Relaxed structures: SnS2

In SnS2, a fraction x of the Sn atoms was replaced by Hf. Every composition used one cell of 12 atoms with 4 of these sites, and the atoms and the lattice relaxed.

HfSnS4 (Imma), relaxed in WC (GPAW):
{"group": "Imma", "cell": {"a": 7.221, "b": 7.302, "c": 10.425}, "sites": [["Hf", "4c", 0.25, 0.25, 0.25], ["S", "8h", 0, 0.0066, 0.2485], ["S", "8i", 0.2476, 0.25, 0.4975], ["Sn", "4b", 0, 0, 0.5]]}

HfSnS4 (Imma), relaxed in LAK (VASP):
{"group": "Imma", "cell": {"a": 7.364, "b": 7.392, "c": 10.594}, "sites": [["Hf", "4c", 0.25, 0.25, 0.25], ["S", "8h", 0, 0.01, 0.2527], ["S", "8i", 0.2418, 0.25, 0.4953], ["Sn", "4b", 0, 0, 0.5]]}

Hf3SnS8 (R-3m), relaxed in r2SCAN (VASP) (doubtful):
{"group": "R-3m", "cell": {"a": 7.317, "c": 18.053}, "sites": [["Hf", "9d", 0, 0.5, 0.5], ["S", "6c", 0, 0, 0.2454], ["S", "18h", 0.0076, 0.5038, 0.7522], ["Sn", "3a", 0, 0, 0]]}

Hf3SnS8 (R-3m), relaxed in PBEsol (VASP):
{"group": "R-3m", "cell": {"a": 7.215, "c": 17.947}, "sites": [["Hf", "9d", 0, 0.5, 0.5], ["S", "6c", 0, 0, 0.2469], ["S", "18h", 0.0018, 0.5009, 0.7523], ["Sn", "3a", 0, 0, 0]]}

HfS2 (Fd-3m), relaxed in WC (GPAW):
{"group": "Fd-3m", "origin": 2, "cell": {"a": 10.226}, "sites": [["Hf", "16c", 0, 0, 0], ["S", "32e", 0.002, 0.002, 0.248]]}
